W3Zn2CdGe6 (Fmmm)

W3Zn2CdGe6 was modelled from WZnAl2 (I4/mmm) by replacing 33.3% of the Zn by Cd in an ordered pattern, then replacing Al by Ge.

Method
Structure relaxed by r2SCAN in a DFT program. Relaxed separately: the hybrid HSE06 and PBEsol.

Computing times, on virtual CPUs of a shared AMD EPYC server
Method | k-points | One run
r2SCAN | 7×7×7 | 3.1 min on 1 CPU
PBEsol | 7×7×7 | 1.9 min on 1 CPU
r2SCAN+SOC | 7×7×7 | 5.2 min on 4 CPUs
HSE06 | 7×7×7 | 86 s on 16 CPUs
HSE12 | 7×7×7 | 2.2 min on 16 CPUs
One run is the wall time to compute the 12-atom cell from scratch, at fixed geometry with those k-points, plus any analysis of its bands, orbitals and charges, which differs between methods.

A machine-learned potential finds that this structure, once disturbed, distorts and gains at least 153 meV per atom. HSE06 tends to make a metal's bands too wide and its moments too large, so a GGA is often nearer to measurement. The density of states is a broadened average over interpolated bands, and can be 20% or more from the value at the Fermi level itself.

Structure
The crystal is orthorhombic (Fmmm). Its primitive cell in extended XYZ format, in Å:
12
Lattice="-1.9384 -1.9384 -3.9601 1.9384 1.9384 -3.9601 4.3155 -8.1923 0" pbc="T T T"
Ge 4.308 -6.246 -5.94
Ge 0.073 -2.012 -5.94
Ge 2.093 -4.031 -1.98
Ge 4.308 -6.246 -1.98
Ge 0.073 -2.012 -1.98
Ge 2.093 -4.031 -5.94
Cd 4.169 -4.169 -3.96
Zn 4.207 -8.084 -3.96
Zn 0.255 -4.131 -3.96
W -1.661 -2.215 -3.96
W 1.808 -1.808 -3.96
W 2.231 -6.108 -3.96

Properties
Property | Method and value
Formation energy (eV/atom) | r2SCAN gives 0.540, HSE06 gives 0.535, PBEsol gives 0.400
Volume per atom (Å³) | r2SCAN gives 16.00, HSE06 gives 15.97, PBEsol gives 15.76
Density of states within 0.4 eV of E_F (states/eV per atom) | r2SCAN gives 0.57, HSE06 gives 0.48, PBEsol gives 0.63
Highest phonon at Γ (cm⁻¹) | r2SCAN gives 235, PBEsol gives 232

It has no band gap in r2SCAN, and the states at the Fermi level are mainly W d. It has none in HSE06 or HSE12 either.

Stability
At 0 K, r2SCAN finds it unstable, with imaginary vibration at the zone centre (down to 115i cm⁻¹). In r2SCAN it is unstable against its elements.